Relaxed structures: CsTiCl3

Biaxial strain was applied to CsTiCl3 in the (0001) plane. Positive strain is tensile. Indices refer to the conventional cell of the ordered crystal (P63/mmc). The atoms and the rest of the lattice relaxed, so that the only stress is the imposed one.

CsTiCl3 (P63/mmc), spin-polarized, unstable to distortion according to a learned potential, relaxed in PBE (VASP):
{"group": "P6_3/mmc", "cell": {"a": 7.641, "c": 5.656}, "sites": [["Cl", "6h", 0.1578, 0.3156, 0.25], ["Cs", "2d", "1/3", "2/3", 0.75], ["Ti", "2a", 0, 0, 0]]}

CsTiCl3 (P63/mmc), -0.5% biaxial strain in the (0001) plane, spin-polarized, relaxed in PBE (VASP):
{"group": "P6_3/mmc", "cell": {"a": 7.603, "c": 5.667}, "sites": [["Cl", "6h", 0.1584, 0.3167, 0.25], ["Cs", "2d", "1/3", "2/3", 0.75], ["Ti", "2a", 0, 0, 0]]}

CsTiCl3 (P63/mmc), -1% biaxial strain in the (0001) plane, spin-polarized, relaxed in PBE (VASP):
{"group": "P6_3/mmc", "cell": {"a": 7.565, "c": 5.678}, "sites": [["Cl", "6h", 0.1589, 0.3179, 0.25], ["Cs", "2d", "1/3", "2/3", 0.75], ["Ti", "2a", 0, 0, 0]]}

CsTiCl3 (P63/mmc), -1.5% biaxial strain in the (0001) plane, spin-polarized, relaxed in PBE (VASP):
{"group": "P6_3/mmc", "cell": {"a": 7.527, "c": 5.69}, "sites": [["Cl", "6h", 0.1595, 0.3189, 0.25], ["Cs", "2d", "1/3", "2/3", 0.75], ["Ti", "2a", 0, 0, 0]]}

CsTiCl3 (P63/mmc), -1.5% biaxial strain in the (0001) plane, other dimensions held, spin-polarized, relaxed in PBE (VASP):
{"group": "P6_3/mmc", "cell": {"a": 7.527, "c": 5.657}, "sites": [["Cl", "6h", 0.1597, 0.3195, 0.25], ["Cs", "2d", "1/3", "2/3", 0.75], ["Ti", "2a", 0, 0, 0]]}
